Relaxed structures: NaCuMnSe2

In NaCuMnSe2, one Cu atom in 6 was replaced by Zn, Ag or Pb. All runs used one cell of 30 atoms, in which the atoms and the lattice relaxed.

Zn substituting for Cu in NaCuMnSe2 (Cm), 1 in 6, spin-polarized, relaxed in r2SCAN:
30
Lattice="-4.1029 7.1056 0.0021 2.051 3.5505 -7.155 -6.1524 -3.5538 -7.1566" pbc="T T T"
Cu -4.069 2.397 -11.725
Cu -6.118 5.926 -11.72
Mn -6.085 1.163 -9.994
Mn -2.066 1.159 -10.047
Mn -4.107 4.72 -10.026
Mn -8.196 4.818 -9.993
Se -8.206 2.378 -9.221
Se -6.167 -1.183 -9.087
Se -4.085 2.377 -9.091
Se -0.019 2.361 -9.098
Se -6.136 5.932 -9.087
Se -2.056 5.898 -9.065
Na -8.157 0.033 -7.173
Na -6.167 3.546 -7.157
Na -2.053 3.491 -7.153
Na -10.237 3.563 -7.186
Na -4.096 0.005 -7.112
Na -4.157 7.128 -7.149
Se -6.143 1.197 -5.362
Se -8.21 4.723 -5.375
Se -4.117 4.725 -5.351
Se 0.02 4.726 -5.362
Se -2.057 8.313 -5.36
Se -2.057 1.179 -5.343
Zn -2.049 5.915 -4.704
Cu -6.184 5.932 -4.555
Cu -4.094 2.349 -4.529
Cu -0.04 2.358 -4.531
Mn -2.054 1.167 -2.855
Mn -4.159 4.687 -2.829

Zn substituting for Cu in NaCuMnSe2 (Cm), 1 in 6, spin-polarized, relaxed in PBEsol (doubtful: it relaxed to a cell whose proportions differ from the given one's by over 8%):
30
Lattice="-4.0264 6.9619 0.0075 2.0126 3.4731 -7.1243 -6.0346 -3.4856 -7.1297" pbc="T T T"
Cu -3.992 2.342 -11.608
Cu -6.001 5.8 -11.601
Mn -5.962 1.119 -9.98
Mn -2.027 1.117 -10.018
Mn -4.026 4.617 -9.997
Mn -8.041 4.692 -9.975
Se -8.049 2.323 -9.198
Se -6.045 -1.156 -9.083
Se -4.006 2.338 -9.081
Se -0.022 2.319 -9.083
Se -6.024 5.811 -9.073
Se -2.013 5.78 -9.047
Na -8.006 0.033 -7.162
Na -6.062 3.467 -7.159
Na -4.019 0.004 -7.116
Na -2.016 3.426 -7.137
Na -4.07 6.979 -7.137
Se -2.019 1.148 -5.306
Se -6.024 1.17 -5.321
Se -8.055 4.628 -5.329
Se -4.062 4.612 -5.312
Se 0.041 4.618 -5.328
Se -2.017 8.166 -5.324
Zn -2.012 5.795 -4.641
Cu -0.038 2.305 -4.462
Cu -6.068 5.806 -4.467
Cu -4.012 2.295 -4.446
Mn -2.015 1.134 -2.862
Mn -4.095 4.577 -2.834
Na -3.998 6.979 -0.065

Ag substituting for Cu in NaCuMnSe2 (Cm), 1 in 6, spin-polarized, relaxed in r2SCAN:
30
Lattice="-4.1278 7.1393 0.0055 2.0641 3.5642 -7.1559 -6.1941 -3.5766 -7.1626" pbc="T T T"
Na -6.189 3.562 -14.253
Cu -4.091 2.374 -11.708
Cu -6.152 5.983 -11.708
Mn -6.188 1.178 -10.074
Mn -8.246 4.73 -10.069
Mn -2.063 1.172 -10.031
Mn -4.135 4.731 -10.017
Se -6.182 -1.181 -9.132
Se -8.258 2.369 -9.07
Se -4.132 2.372 -9.101
Se 0.004 2.38 -9.104
Se -6.198 5.949 -9.106
Se -2.068 5.949 -9.097
Na -10.249 3.615 -7.189
Na -4.127 0.007 -7.099
Na -6.264 3.517 -7.137
Na -2.067 3.562 -7.085
Na -4.135 7.14 -7.079
Se -4.294 4.656 -5.389
Se 0.147 4.684 -5.404
Se -2.044 8.497 -5.395
Se -6.205 1.163 -5.34
Se -2.066 1.191 -5.341
Se -8.245 4.779 -5.347
Ag -2.079 5.941 -4.775
Cu -0.02 2.365 -4.552
Cu -4.148 2.324 -4.549
Cu -6.231 5.969 -4.539
Mn -2.065 1.177 -2.862
Mn -4.135 4.737 -2.896

Ag substituting for Cu in NaCuMnSe2 (Cm), 1 in 6, spin-polarized, relaxed in PBEsol (doubtful: it relaxed to a cell whose proportions differ from the given one's by over 8%):
30
Lattice="-4.0466 6.9913 0.0129 2.0233 3.4827 -7.122 -6.0717 -3.5096 -7.136" pbc="T T T"
Na -6.078 3.469 -14.221
Cu -4.01 2.313 -11.587
Cu -6.03 5.842 -11.588
Mn -6.066 1.139 -10.049
Mn -2.019 1.13 -9.996
Mn -8.084 4.607 -10.042
Mn -4.058 4.613 -9.988
Se -6.056 -1.152 -9.119
Se -8.099 2.312 -9.062
Se -4.05 2.322 -9.081
Se 0.006 2.331 -9.083
Se -6.079 5.823 -9.083
Se -2.03 5.823 -9.084
Na -10.045 3.54 -7.197
Na -4.045 0.004 -7.099
Na -6.146 3.438 -7.142
Na -2.026 3.497 -7.08
Na -4.044 6.984 -7.07
Se -4.217 4.55 -5.354
Se 0.152 4.576 -5.364
Se -2.003 8.324 -5.352
Se -6.084 1.132 -5.303
Se -2.025 1.16 -5.304
Se -8.081 4.673 -5.298
Ag -2.038 5.811 -4.692
Cu -4.064 2.269 -4.466
Cu -0.021 2.308 -4.47
Cu -6.106 5.842 -4.448
Mn -2.02 1.144 -2.865
Mn -4.058 4.626 -2.903

Pb substituting for Cu in NaCuMnSe2 (Cm), 1 in 6, spin-polarized, relaxed in r2SCAN:
30
Lattice="-4.2329 7.1018 0.1077 2.1157 3.4426 -7.2356 -6.3398 -3.6519 -7.3397" pbc="T T T"
Se -5.79 0.813 -12.722
Cu -6.272 5.801 -11.767
Cu -4.078 2.244 -11.747
Mn -6.458 1.119 -10.319
Mn -2.114 1.061 -10.174
Mn -8.442 4.603 -10.073
Mn -4.228 4.604 -10.089
Se -6.331 -1.276 -9.321
Se 0.039 2.231 -9.267
Se -4.267 2.204 -9.229
Se -6.338 5.79 -9.17
Se -2.108 5.836 -9.241
Se -8.451 2.233 -9.083
Na -2.103 3.288 -7.494
Na -10.398 3.418 -7.295
Na -8.294 -0.115 -7.23
Na -4.252 -0.037 -7.162
Na -6.515 3.362 -7.239
Na -4.368 7.042 -7.129
Se -2.141 1.244 -5.383
Se -4.818 4.555 -5.382
Se -6.362 1.106 -5.343
Se -8.462 4.719 -5.318
Pb -2.111 5.462 -5.235
Se -2.05 8.342 -5.227
Cu -4.286 2.297 -4.555
Cu 0.007 2.227 -4.54
Cu -6.55 6.004 -4.449
Mn -4.115 4.782 -2.985
Mn -2.112 1.197 -2.875

Pb substituting for Cu in NaCuMnSe2 (Cm), 1 in 6, spin-polarized, relaxed in PBEsol (doubtful: it relaxed to a cell whose proportions differ from the given one's by over 8%):
30
Lattice="-4.116 6.987 0.0895 2.0593 3.4061 -7.19 -6.1943 -3.5925 -7.2904" pbc="T T T"
Se -5.674 0.803 -12.663
Cu -4.018 2.227 -11.626
Cu -6.104 5.751 -11.624
Mn -6.297 1.09 -10.287
Mn -2.068 1.06 -10.09
Mn -8.22 4.506 -10.073
Mn -4.129 4.517 -10.033
Se -6.165 -1.226 -9.287
Se -4.187 2.181 -9.181
Se 0.041 2.231 -9.217
Se -2.07 5.779 -9.181
Se -8.26 2.181 -9.119
Se -6.188 5.721 -9.134
Na -2.079 3.283 -7.407
Na -6.381 3.285 -7.261
Na -10.141 3.397 -7.349
Na -8.126 -0.11 -7.232
Na -4.135 -0.047 -7.147
Na -4.228 6.93 -7.136
Se -4.691 4.411 -5.381
Se -6.206 1.086 -5.292
Se -2.073 1.201 -5.331
Se -8.242 4.657 -5.259
Se -1.973 8.324 -5.22
Pb -2.067 5.46 -5.126
Cu -4.16 2.226 -4.462
Cu -0.005 2.21 -4.457
Cu -6.334 5.897 -4.383
Mn -4.035 4.673 -3.013
Mn -2.059 1.175 -2.862
